Relaxed structures: KNbO3

The amount of Cr in KNbO3 was varied, by putting it in place of one Nb atom in cells of 30 and 20 atoms. In each cell the atoms and the lattice relaxed.

KNbO3 (P4mm), relaxed in N12 (VASP):
{"group": "P4mm", "cell": {"a": 3.947, "c": 4.1}, "sites": [["K", "1a", 0, 0, 0.9974], ["Nb", "1b", 0.5, 0.5, 0.4802], ["O", "1b", 0.5, 0.5, 0.0353], ["O", "2c", 0, 0.5, 0.526]]}

Cr substituting for Nb in KNbO3 (P4mm), 16.7% Cr, spin-polarized, relaxed in r2SCAN (VASP) (doubtful: the cells may differ in a second way, such as a distortion that only some of them made, so their differences needn't come from the stated change):
30
Lattice="3.9633 3.9218 -4.1196 3.9633 -3.9218 -4.1196 -3.9853 0 -8.2572" pbc="T T T"
O 2.015 -0.008 -14.284
K -0.019 -3.905 -12.355
K -0.019 -0.017 -12.355
K 3.961 0.032 -12.393
O 1.994 1.961 -12.249
O 2.021 -1.961 -12.133
Cr 1.887 -1.961 -10.483
Nb 1.943 1.961 -10.385
O 1.966 -0.04 -10.256
O 0.156 -1.961 -10.215
O 3.917 -1.961 -10.232
O -1.949 0.008 -10.164
O 5.969 -0.014 -10.166
O -0.018 1.961 -10.225
O 3.968 1.961 -10.179
K -0.002 -0.032 -8.274
K 3.88 -0.008 -8.277
O 1.997 -1.961 -8.061
O 1.942 1.961 -8.133
Nb 1.947 -1.961 -6.251
Nb 1.817 1.961 -6.275
Nb 5.847 1.961 -6.224
O -1.998 0.04 -6.136
O 3.995 1.961 -6.098
O 4.014 -1.961 -6.041
O 2.006 0.014 -6.047
K -0.083 0.008 -4.158
O 1.961 1.961 -4.023
O 2.025 -1.961 -3.944
Nb 1.963 1.961 -2.198

Cr substituting for Nb in KNbO3 (P4mm), 16.7% Cr, spin-polarized, relaxed in PBEsol (VASP) (doubtful: the cells may differ in a second way, such as a distortion that only some of them made, so their differences needn't come from the stated change):
30
Lattice="3.9544 3.9192 -4.0657 3.9544 -3.9192 -4.0657 -3.9684 0 -8.1416" pbc="T T T"
O 2.007 -0.009 -14.091
K -0.01 -3.904 -12.183
K -0.01 -0.015 -12.183
K 3.951 0.028 -12.211
O 1.999 1.96 -12.1
O 2.019 -1.96 -11.95
Cr 1.873 -1.96 -10.307
Nb 1.959 1.96 -10.218
O 0.148 -1.96 -10.065
O 3.909 -1.96 -10.093
O 1.957 -0.038 -10.111
O -0.021 1.96 -10.077
O 3.965 1.96 -10.054
O -1.947 0.009 -10.025
O 5.954 -0.01 -10.047
K 3.887 -0.001 -8.159
K -0.003 -0.028 -8.146
O 2.001 -1.96 -8.002
O 1.944 1.96 -8.047
Nb 1.964 -1.96 -6.174
Nb 1.819 1.96 -6.174
Nb 5.84 1.96 -6.128
O 3.999 -1.96 -5.969
O -1.998 0.038 -6.045
O 1.999 0.01 -5.982
O 3.976 1.96 -6.03
K -0.067 0.001 -4.094
O 1.97 1.96 -3.985
O 2.032 -1.96 -3.915
Nb 1.976 1.96 -2.153

Cr substituting for Nb in KNbO3 (P4mm), 16.7% Cr, spin-polarized, relaxed in N12 (VASP) (doubtful: the cells may differ in a second way, such as a distortion that only some of them made, so their differences needn't come from the stated change):
30
Lattice="3.9187 3.8816 -4.1758 3.9187 -3.8816 -4.1758 -3.9464 0 -8.3756" pbc="T T T"
O 1.998 -0.004 -14.481
K -0.025 -3.872 -12.551
K -0.025 -0.009 -12.551
K 3.938 0.046 -12.613
O 1.981 1.941 -12.398
O 1.994 -1.941 -12.325
Cr 1.879 -1.941 -10.71
Nb 1.922 1.941 -10.573
O 0.166 -1.941 -10.394
O 3.849 -1.941 -10.378
O 1.952 -0.047 -10.427
O -0.014 1.941 -10.371
O -1.921 0.004 -10.305
O 5.893 -0.02 -10.265
O 3.908 1.941 -10.274
K 0.019 -0.046 -8.437
K 3.807 -0.019 -8.404
O 1.901 1.941 -8.195
O 1.96 -1.941 -8.071
Nb 1.787 1.941 -6.372
Nb 1.915 -1.941 -6.295
O -1.967 0.047 -6.252
Nb 5.789 1.941 -6.335
O 3.952 1.941 -6.176
O 3.972 -1.941 -6.099
O 1.975 0.02 -6.089
K -0.112 0.019 -4.228
O 1.99 -1.941 -3.968
O 1.924 1.941 -4.046
Nb 1.939 1.941 -2.247

Cr substituting for Nb in KNbO3 (P4mm), 25% Cr, spin-polarized, relaxed in r2SCAN (VASP) (doubtful):
{"group": "I4mm", "cell": {"a": 7.776, "c": 8.483}, "sites": [["Cr", "2a", 0, 0, 0.4725], ["K", "8c", 0.2467, 0.2467, 0.745], ["Nb", "2a", 0, 0, 0.9849], ["Nb", "4b", 0, 0.5, 0.4879], ["O", "2a", 0, 0, 0.2795], ["O", "2a", 0, 0, 0.7746], ["O", "4b", 0, 0.5, 0.2721], ["O", "8d", 0, 0.2416, 0.507], ["O", "8d", 0, 0.25, 0.0226]]}

Cr substituting for Nb in KNbO3 (P4mm), 25% Cr, spin-polarized, relaxed in PBEsol (VASP):
{"group": "I4mm", "cell": {"a": 7.784, "c": 8.239}, "sites": [["Cr", "2a", 0, 0, 0.4791], ["K", "8c", 0.2485, 0.2485, 0.748], ["Nb", "2a", 0, 0, 0.9814], ["Nb", "4b", 0, 0.5, 0.4928], ["O", "2a", 0, 0, 0.2815], ["O", "2a", 0, 0, 0.7629], ["O", "4b", 0, 0.5, 0.2672], ["O", "8d", 0, 0.2426, 0.5085], ["O", "8d", 0, 0.2487, 0.0197]]}
